Relaxed structures: Zn6S5Te

In Zn6S5Te, every Zn atom was replaced by Mg or Cd. Each began in the structure of Zn6S5Te, and the atoms and the lattice relaxed within its symmetry.

Zn6S5Te (P3m1), relaxed in AM05 (Quantum ESPRESSO):
{"group": "P3m1", "cell": {"a": 3.873, "c": 19.032}, "sites": [["S", "1a", 0, 0, 0.3746], ["S", "1b", "1/3", "2/3", 0.0537], ["S", "1b", "1/3", "2/3", 0.6958], ["S", "1c", "2/3", "1/3", 0.2142], ["S", "1c", "2/3", "1/3", 0.5355], ["Te", "1a", 0, 0, 0.8777], ["Zn", "1a", 0, 0, 0.0155], ["Zn", "1a", 0, 0, 0.497], ["Zn", "1b", "1/3", "2/3", 0.1759], ["Zn", "1b", "1/3", "2/3", 0.8161], ["Zn", "1c", "2/3", "1/3", 0.3363], ["Zn", "1c", "2/3", "1/3", 0.6577]]}

Zn6S5Te (P3m1), relaxed in PBE (CP2K):
{"group": "P3m1", "cell": {"a": 3.944, "c": 19.364}, "sites": [["S", "1a", 0, 0, 0.3745], ["S", "1b", "1/3", "2/3", 0.0535], ["S", "1b", "1/3", "2/3", 0.6962], ["S", "1c", "2/3", "1/3", 0.2135], ["S", "1c", "2/3", "1/3", 0.5358], ["Te", "1a", 0, 0, 0.8778], ["Zn", "1a", 0, 0, 0.0155], ["Zn", "1a", 0, 0, 0.4974], ["Zn", "1b", "1/3", "2/3", 0.1754], ["Zn", "1b", "1/3", "2/3", 0.8171], ["Zn", "1c", "2/3", "1/3", 0.3354], ["Zn", "1c", "2/3", "1/3", 0.658]]}

Mg6S5Te (P3m1), relaxed in PBEsol (VASP):
{"group": "P3m1", "cell": {"a": 4.083, "c": 20.025}, "sites": [["Mg", "1a", 0, 0, 0.0176], ["Mg", "1a", 0, 0, 0.4959], ["Mg", "1b", "1/3", "2/3", 0.1775], ["Mg", "1b", "1/3", "2/3", 0.8155], ["Mg", "1c", "2/3", "1/3", 0.3375], ["Mg", "1c", "2/3", "1/3", 0.6559], ["S", "1a", 0, 0, 0.3741], ["S", "1b", "1/3", "2/3", 0.0551], ["S", "1b", "1/3", "2/3", 0.6932], ["S", "1c", "2/3", "1/3", 0.2151], ["S", "1c", "2/3", "1/3", 0.5336], ["Te", "1a", 0, 0, 0.879]]}

Cd6S5Te (P3m1), relaxed in AM05 (Quantum ESPRESSO):
{"group": "P3m1", "cell": {"a": 4.203, "c": 20.698}, "sites": [["Cd", "1a", 0, 0, 0.0151], ["Cd", "1a", 0, 0, 0.4968], ["Cd", "1b", "1/3", "2/3", 0.176], ["Cd", "1b", "1/3", "2/3", 0.8168], ["Cd", "1c", "2/3", "1/3", 0.3365], ["Cd", "1c", "2/3", "1/3", 0.6575], ["S", "1a", 0, 0, 0.3744], ["S", "1b", "1/3", "2/3", 0.0532], ["S", "1b", "1/3", "2/3", 0.696], ["S", "1c", "2/3", "1/3", 0.2139], ["S", "1c", "2/3", "1/3", 0.5352], ["Te", "1a", 0, 0, 0.8787]]}

Cd6S5Te (P3m1), relaxed in PBE (CP2K):
{"group": "P3m1", "cell": {"a": 4.292, "c": 21.128}, "sites": [["Cd", "1a", 0, 0, 0.0149], ["Cd", "1a", 0, 0, 0.4968], ["Cd", "1b", "1/3", "2/3", 0.1758], ["Cd", "1b", "1/3", "2/3", 0.8173], ["Cd", "1c", "2/3", "1/3", 0.3364], ["Cd", "1c", "2/3", "1/3", 0.6576], ["S", "1a", 0, 0, 0.3745], ["S", "1b", "1/3", "2/3", 0.053], ["S", "1b", "1/3", "2/3", 0.6963], ["S", "1c", "2/3", "1/3", 0.2138], ["S", "1c", "2/3", "1/3", 0.5354], ["Te", "1a", 0, 0, 0.8784]]}
